Relaxed structures: ZrTi2O6

One point defect at a time was put into ZrTi2O6: O vacancy (site 1 of 3); O vacancy (site 3 of 3); Zr vacancy. The perfect cell has 36 atoms. Its lattice was held, and the atoms relaxed.

ZrTi2O6 (C2), relaxed in PBEsol:
{"group": "C2", "cell": {"a": 10.33, "b": 5.718, "c": 6.393, "beta": 91.01}, "sites": [["O", "4c", 0.1075, 0.3263, 0.6847], ["O", "4c", 0.1159, 0.7102, 0.3313], ["O", "4c", 0.2194, 0.9627, 0.9658], ["Ti", "4c", 0.2476, 0.2407, 0.8385], ["Zr", "2b", 0, 0.5203, 0.5]]}

ZrTi2O6 (C2), relaxed in r2SCAN:
{"group": "C2", "cell": {"a": 10.325, "b": 5.426, "c": 6.149, "beta": 92.79}, "sites": [["O", "4c", 0.0954, 0.3436, 0.7072], ["O", "4c", 0.1268, 0.7501, 0.3426], ["O", "4c", 0.221, 0.9029, 0.915], ["Ti", "4c", 0.2418, 0.2244, 0.8391], ["Zr", "2b", 0, 0.5579, 0.5]]}

A neutral O vacancy (site 1 of 3) in ZrTi2O6 (C2), 36-atom cell, relaxed in PBEsol:
35
Lattice="-0.0569 5.7178 6.3928 -0.0569 -5.7178 6.3928 10.3295 0 -0.0906" pbc="T T T"
O 8.011 -0.075 0.178
O 3.876 -0.951 2.106
O 6.19 1.244 2.147
Zr 10.262 -2.834 3.084
Zr 4.999 0.148 3.237
O 9.006 -1.743 4.136
O 1.309 1.86 4.142
O 1.102 -3.86 4.35
O 6.124 -0.951 4.364
Ti 2.655 1.393 5.248
Ti 2.53 -4.353 5.34
Ti 7.618 -1.465 5.263
Ti 7.78 4.303 5.354
O 2.399 -0.174 6.103
O 7.296 -2.964 6.231
O 7.443 2.762 6.239
O 2.182 5.527 6.193
O 8.031 -0.138 6.409
O 3.093 2.747 6.377
O 2.851 -3.059 6.562
Ti 2.546 -1.473 7.372
Ti 7.673 1.36 7.359
Ti 2.54 4.187 7.35
Ti 7.589 -4.259 7.465
O 1.051 3.813 8.301
O 1.039 -1.617 8.361
O 6.206 1.102 8.377
O 9.076 1.688 8.44
O 9.021 -3.779 8.458
O 3.924 -1.093 8.472
Zr -0.031 -2.716 9.583
Zr 5.095 0.023 9.566
O 9.215 -1.663 10.745
O 6.327 -1.022 10.674
O 3.92 1.121 10.679

A neutral O vacancy (site 3 of 3) in ZrTi2O6 (C2), 36-atom cell, relaxed in PBEsol:
35
Lattice="-0.0569 5.7178 6.3928 -0.0569 -5.7178 6.3928 10.3295 0 -0.0906" pbc="T T T"
O 8.105 -0.139 0.103
O 2.48 0.17 0.204
O 6.123 0.982 1.933
O 9.004 1.799 2.115
O 1.313 -1.821 2.188
Zr 4.992 -0.097 3.079
O 9.072 -1.915 4.135
O 6.17 -1.259 4.106
O 3.89 0.986 4.251
O 1.134 2.002 4.425
Ti 7.617 -1.588 5.161
Ti 7.698 4.262 5.307
Ti 2.592 -4.204 5.38
Ti 2.597 1.567 5.387
O 7.312 -3.034 6.209
O 7.931 -0.175 6.248
O 7.423 2.711 6.195
O 2.831 -2.644 6.258
O 3.139 2.97 6.419
O 2.163 0.213 6.498
Ti 7.734 1.304 7.284
Ti 7.59 -4.368 7.404
Ti 2.462 -1.311 7.422
Ti 2.63 4.341 7.496
O 9.22 1.677 8.252
O 1.003 -1.754 8.39
O 6.327 1.059 8.392
O 3.883 -1.031 8.501
Zr 10.194 -2.779 9.511
Zr 5.086 0.084 9.56
Zr -0.029 2.771 9.557
O 9.055 -1.628 10.592
O 6.188 -1.021 10.727
O 3.938 1.203 10.68
O 1.043 1.664 10.763

A neutral Zr vacancy in ZrTi2O6 (C2), 36-atom cell, spin-polarized, relaxed in PBEsol:
35
Lattice="-0.0569 5.7178 6.3928 -0.0569 -5.7178 6.3928 10.3295 0 -0.0906" pbc="T T T"
O 6.758 1.083 2.005
O 3.536 -1.125 2.099
Zr 10.048 -2.83 3.178
Zr 0.228 2.87 3.246
O 8.67 -1.655 4.069
O 1.61 1.689 4.112
O 9.339 3.831 4.346
O 0.927 -3.831 4.434
O 5.326 -0.598 4.809
O 4.902 0.612 4.927
Ti 7.365 -1.209 5.214
Ti 7.861 4.428 5.238
Ti 2.395 -4.456 5.321
Ti 2.855 1.186 5.294
O 8.194 -5.461 6.069
O 2.32 -0.294 6.115
O 7.831 0.228 6.141
O 2.06 5.412 6.122
O 7.216 -2.559 6.314
O 2.951 2.486 6.459
O 7.424 3.148 6.464
O 2.787 -3.192 6.575
Ti 7.853 -4.103 7.28
Ti 7.542 1.589 7.348
Ti 2.61 -1.597 7.384
Ti 2.325 4.069 7.37
O 9.361 -3.747 8.279
O 4.08 -1.166 8.321
O 6.062 1.24 8.312
O 0.801 3.76 8.366
O 1.232 -1.629 8.541
O 8.918 1.656 8.503
Zr 5.07 0.039 9.502
O 6.393 -0.967 10.533
O 3.757 0.986 10.609
